Relaxed structures: SrCd2Ge2

In SrCd2Ge2, every Ge atom was replaced by Si, Ga or Sn. Each began in the structure of SrCd2Ge2, and the atoms and the lattice relaxed within its symmetry.

SrCd2Ge2 (I4/mmm), relaxed in r2SCAN (our DFT code):
{"group": "I4/mmm", "cell": {"a": 4.532, "c": 11.647}, "sites": [["Cd", "4d", 0, 0.5, 0.25], ["Ge", "4e", 0, 0, 0.3914], ["Sr", "2a", 0, 0, 0]]}

SrCd2Ge2 (I4/mmm), relaxed in LDA (SIESTA):
{"group": "I4/mmm", "cell": {"a": 4.405, "c": 11.623}, "sites": [["Cd", "4d", 0, 0.5, 0.25], ["Ge", "4e", 0, 0, 0.3916], ["Sr", "2a", 0, 0, 0]]}

SrCd2Si2 (I4/mmm), relaxed in r2SCAN (our DFT code):
{"group": "I4/mmm", "cell": {"a": 4.556, "c": 10.86}, "sites": [["Cd", "4d", 0, 0.5, 0.25], ["Si", "4e", 0, 0, 0.3909], ["Sr", "2a", 0, 0, 0]]}

SrCd2Ga2 (I4/mmm), relaxed in r2SCAN (our DFT code):
{"group": "I4/mmm", "cell": {"a": 4.527, "c": 11.405}, "sites": [["Cd", "4d", 0, 0.5, 0.25], ["Ga", "4e", 0, 0, 0.3909], ["Sr", "2a", 0, 0, 0]]}

SrCd2Ga2 (I4/mmm), relaxed in LDA (SIESTA):
{"group": "I4/mmm", "cell": {"a": 4.414, "c": 11.183}, "sites": [["Cd", "4d", 0, 0.5, 0.25], ["Ga", "4e", 0, 0, 0.3906], ["Sr", "2a", 0, 0, 0]]}

SrCd2Sn2 (I4/mmm), unstable to distortion according to a learned potential, relaxed in r2SCAN (our DFT code):
{"group": "I4/mmm", "cell": {"a": 4.819, "c": 12.293}, "sites": [["Cd", "4d", 0, 0.5, 0.25], ["Sn", "4e", 0, 0, 0.3842], ["Sr", "2a", 0, 0, 0]]}

SrCd2Sn2 (I4/mmm), unstable to distortion according to a learned potential, relaxed in LDA (SIESTA):
{"group": "I4/mmm", "cell": {"a": 4.644, "c": 12.346}, "sites": [["Cd", "4d", 0, 0.5, 0.25], ["Sn", "4e", 0, 0, 0.3859], ["Sr", "2a", 0, 0, 0]]}

SrCd2Sn2 (I4/mmm), held on the lattice of SrCd2Ge2, relaxed in PBEsol (our DFT code):
{"group": "I4/mmm", "cell": {"a": 4.459, "c": 11.685}, "sites": [["Cd", "4d", 0, 0.5, 0.25], ["Sn", "4e", 0, 0, 0.3867], ["Sr", "2a", 0, 0, 0]]}

SrCd2Sn2 (I4/mmm), held on the lattice of SrCd2Ge2, relaxed in r2SCAN (our DFT code):
{"group": "I4/mmm", "cell": {"a": 4.532, "c": 11.648}, "sites": [["Cd", "4d", 0, 0.5, 0.25], ["Sn", "4e", 0, 0, 0.3856], ["Sr", "2a", 0, 0, 0]]}

SrCd2Sn2 (I4/mmm), held on the lattice of SrCd2Ge2, relaxed in LDA (SIESTA):
{"group": "I4/mmm", "cell": {"a": 4.405, "c": 11.625}, "sites": [["Cd", "4d", 0, 0.5, 0.25], ["Sn", "4e", 0, 0, 0.3871], ["Sr", "2a", 0, 0, 0]]}
